Relaxed structures: LaRh2Zn3

In LaRh2Zn3, a fraction x of the Zn atoms was replaced by In. Every composition used one cell of 12 atoms with 6 of these sites, and the atoms and the lattice relaxed.

LaRh2Zn3 (P6/mmm), relaxed in r2SCAN:
{"group": "P6/mmm", "cell": {"a": 5.437, "c": 4.095}, "sites": [["La", "1a", 0, 0, 0], ["Rh", "2c", "1/3", "2/3", 0], ["Zn", "3g", 0, 0.5, 0.5]]}

LaRh2Zn3 (P6/mmm), relaxed in HSEsol:
{"group": "P6/mmm", "cell": {"a": 5.414, "c": 4.05}, "sites": [["La", "1a", 0, 0, 0], ["Rh", "2c", "1/3", "2/3", 0], ["Zn", "3g", 0, 0.5, 0.5]]}

La2Rh4Zn5In (Cmmm), relaxed in PBEsol:
{"group": "Cmmm", "cell": {"a": 5.413, "b": 9.469, "c": 8.299}, "sites": [["In", "2b", 0, 0.5, 0], ["La", "4k", 0, 0, 0.2562], ["Rh", "8n", 0, 0.3262, 0.2557], ["Zn", "2c", 0, 0.5, 0.5], ["Zn", "4e", 0.25, 0.25, 0], ["Zn", "4f", 0.25, 0.25, 0.5]]}

La2Rh4Zn5In (Cmmm), relaxed in HSE06:
{"group": "Cmmm", "cell": {"a": 5.545, "b": 9.661, "c": 8.235}, "sites": [["In", "2b", 0, 0.5, 0], ["La", "4k", 0, 0, 0.2549], ["Rh", "8n", 0, 0.3283, 0.2558], ["Zn", "2c", 0, 0.5, 0.5], ["Zn", "4e", 0.25, 0.25, 0], ["Zn", "4f", 0.25, 0.25, 0.5]]}

La2Rh4Zn5In (Cmmm), relaxed in HSEsol:
{"group": "Cmmm", "cell": {"a": 5.478, "b": 9.546, "c": 8.163}, "sites": [["In", "2b", 0, 0.5, 0], ["La", "4k", 0, 0, 0.2553], ["Rh", "8n", 0, 0.3279, 0.2559], ["Zn", "2c", 0, 0.5, 0.5], ["Zn", "4e", 0.25, 0.25, 0], ["Zn", "4f", 0.25, 0.25, 0.5]]}

LaRh2ZnIn2 (Cccm), relaxed in PBEsol:
{"group": "Cccm", "cell": {"a": 5.649, "b": 9.863, "c": 8.523}, "sites": [["In", "4d", 0, 0.5, 0], ["In", "4e", 0.25, 0.25, 0], ["La", "4a", 0, 0, 0.25], ["Rh", "8h", 0, 0.3256, 0.25], ["Zn", "4f", 0.25, 0.25, 0.5]]}

LaRh2ZnIn2 (Cccm), relaxed in r2SCAN+SOC:
{"group": "Cccm", "cell": {"a": 5.712, "b": 9.973, "c": 8.546}, "sites": [["In", "4d", 0, 0.5, 0], ["In", "4e", 0.25, 0.25, 0], ["La", "4a", 0, 0, 0.25], ["Rh", "8h", 0, 0.326, 0.25], ["Zn", "4f", 0.25, 0.25, 0.5]]}

LaRh2ZnIn2 (Cccm), relaxed in HSE06:
{"group": "Cccm", "cell": {"a": 5.736, "b": 10.043, "c": 8.479}, "sites": [["In", "4d", 0, 0.5, 0], ["In", "4e", 0.25, 0.25, 0], ["La", "4a", 0, 0, 0.25], ["Rh", "8h", 0, 0.3287, 0.25], ["Zn", "4f", 0.25, 0.25, 0.5]]}

LaRh2ZnIn2 (Cccm), relaxed in HSEsol:
{"group": "Cccm", "cell": {"a": 5.667, "b": 9.926, "c": 8.416}, "sites": [["In", "4d", 0, 0.5, 0], ["In", "4e", 0.25, 0.25, 0], ["La", "4a", 0, 0, 0.25], ["Rh", "8h", 0, 0.3285, 0.25], ["Zn", "4f", 0.25, 0.25, 0.5]]}

La2Rh4ZnIn5 (Cmmm), relaxed in PBEsol:
{"group": "Cmmm", "cell": {"a": 5.749, "b": 10.044, "c": 8.512}, "sites": [["In", "2c", 0, 0.5, 0.5], ["In", "4e", 0.25, 0.25, 0], ["In", "4f", 0.25, 0.25, 0.5], ["La", "4k", 0, 0, 0.2501], ["Rh", "8n", 0, 0.3458, 0.2437], ["Zn", "2b", 0, 0.5, 0]]}

La2Rh4ZnIn5 (Cmmm), relaxed in HSE06:
{"group": "Cmmm", "cell": {"a": 5.82, "b": 10.216, "c": 8.474}, "sites": [["In", "2c", 0, 0.5, 0.5], ["In", "4e", 0.25, 0.25, 0], ["In", "4f", 0.25, 0.25, 0.5], ["La", "4k", 0, 0, 0.2497], ["Rh", "8n", 0, 0.3447, 0.2446], ["Zn", "2b", 0, 0.5, 0]]}

La2Rh4ZnIn5 (Cmmm), relaxed in HSEsol:
{"group": "Cmmm", "cell": {"a": 5.759, "b": 10.085, "c": 8.409}, "sites": [["In", "2c", 0, 0.5, 0.5], ["In", "4e", 0.25, 0.25, 0], ["In", "4f", 0.25, 0.25, 0.5], ["La", "4k", 0, 0, 0.2496], ["Rh", "8n", 0, 0.3443, 0.2445], ["Zn", "2b", 0, 0.5, 0]]}

LaRh2In3 (P6/mmm), relaxed in r2SCAN:
{"group": "P6/mmm", "cell": {"a": 5.902, "c": 4.306}, "sites": [["In", "3g", 0, 0.5, 0.5], ["La", "1a", 0, 0, 0], ["Rh", "2c", "1/3", "2/3", 0]]}

LaRh2In3 (P6/mmm), relaxed in PBEsol:
{"group": "P6/mmm", "cell": {"a": 5.846, "c": 4.281}, "sites": [["In", "3g", 0, 0.5, 0.5], ["La", "1a", 0, 0, 0], ["Rh", "2c", "1/3", "2/3", 0]]}

LaRh2In3 (P6/mmm), relaxed in r2SCAN+SOC:
{"group": "P6/mmm", "cell": {"a": 5.901, "c": 4.306}, "sites": [["In", "3g", 0, 0.5, 0.5], ["La", "1a", 0, 0, 0], ["Rh", "2c", "1/3", "2/3", 0]]}

LaRh2In3 (P6/mmm), relaxed in HSE06:
{"group": "P6/mmm", "cell": {"a": 5.922, "c": 4.268}, "sites": [["In", "3g", 0, 0.5, 0.5], ["La", "1a", 0, 0, 0], ["Rh", "2c", "1/3", "2/3", 0]]}

LaRh2In3 (P6/mmm), relaxed in HSEsol:
{"group": "P6/mmm", "cell": {"a": 5.853, "c": 4.237}, "sites": [["In", "3g", 0, 0.5, 0.5], ["La", "1a", 0, 0, 0], ["Rh", "2c", "1/3", "2/3", 0]]}
